TiV3SSe7 (Pm)

TiV3SSe7 was built from WMo3SSe7 (Pm; itself made from MoSe2 by substitution) by replacing W by Ti, then replacing Mo by V.

VASP relaxed the cell in r2SCAN+D3(BJ), with PBE PAW potentials (S, Ti_sv, V_sv, Se), a 500 eV cutoff, Gaussian smearing of 0.1 eV. That geometry also served for OFR2 (VASP). A copy was also relaxed with rev-vdW-DF2 (VASP).

Computing times, on virtual CPUs of a shared Intel Xeon server
Method | k-points | One run
r2SCAN+D3(BJ) (VASP) | 5×9×2 | not given
r2SCAN+D3(BJ) (GPAW) | 5×9×2 | 10 min on 8 CPUs
rev-vdW-DF2 (VASP) | 5×9×2 | not given
OFR2 (VASP) | 5×9×2 | not given
HSE12s (VASP) | 3×5×1 | not given
HSE06+D3(BJ) (VASP) | 3×5×1 | not given
PBEsol+DMFT (w2dynamics) | 10×6×4 | not given
One run is the wall time to compute the 12-atom cell from scratch, at fixed geometry with those k-points, plus any analysis of its bands, orbitals and charges, which differs between methods. DMFT's k-points and times are for primitive cells, which can have fewer atoms, and one run covers its bands and all the iterations of its loop.

r2SCAN+D3(BJ) tends to overstate a metal's moments. The formation energy's elemental references include the S8 molecule. OFR2 is an orbital-free form of r2SCAN, made for metals, which takes the density's Laplacian in place of the kinetic energy density. The density of states is a broadened average over interpolated bands, and can be 20% or more from the value at the Fermi level itself. The spins were started parallel, and another order may lie lower.

Monoclinic, Pm (No. 6), with a = 5.823 Å, b = 3.353 Å, c = 12.459 Å, β = 90.2°
S 1a (0.176, 0, 0.3668)
Se 1b (0.332, 1/2, 0.8747), 1b (0.330, 1/2, 0.6226), 1a (0.174, 0, 0.1235), 1a (0.832, 0, 0.8749), 1b (0.663, 1/2, 0.3828), 1a (0.831, 0, 0.6229), 1b (0.664, 1/2, 0.1256)
V 1a (0.165, 0, 0.7488), 1b (0.332, 1/2, 0.2536), 1b (0.665, 1/2, 0.7486)
Ti 1a (0.835, 0, 0.2551)

Formation energy (eV/atom): r2SCAN+D3(BJ) gives −0.935, rev-vdW-DF2 gives −0.818
Spin moment per atom (μB): r2SCAN+D3(BJ) gives 0.26, rev-vdW-DF2 gives 0.24, OFR2 gives 0.26
Volume per atom (Å³): r2SCAN+D3(BJ) gives 20.27, rev-vdW-DF2 gives 20.10
Density of states within 0.4 eV of E_F (states/eV per atom): r2SCAN+D3(BJ) gives 0.27, rev-vdW-DF2 gives 0.52, OFR2 gives 0.35

It has no band gap in r2SCAN+D3(BJ), and the states at the Fermi level are mainly V d and Se p. Dynamical mean-field theory (PBEsol+DMFT in w2dynamics; U = 3.7 eV and J = 0.57 eV on Ti d; U = 4.9 eV and J = 0.64 eV on V d; a static U of 3 eV on S p and 3 eV on Se p) describes the paramagnet at 600 K. Such results depend on U and J, and some true Mott insulators stay metals. The paramagnet is a metal whose quasiparticles are damped, so its mass enhancement is rough. It has a mass enhancement of 1.6 and unscreened d moments of up to 0.8 μB.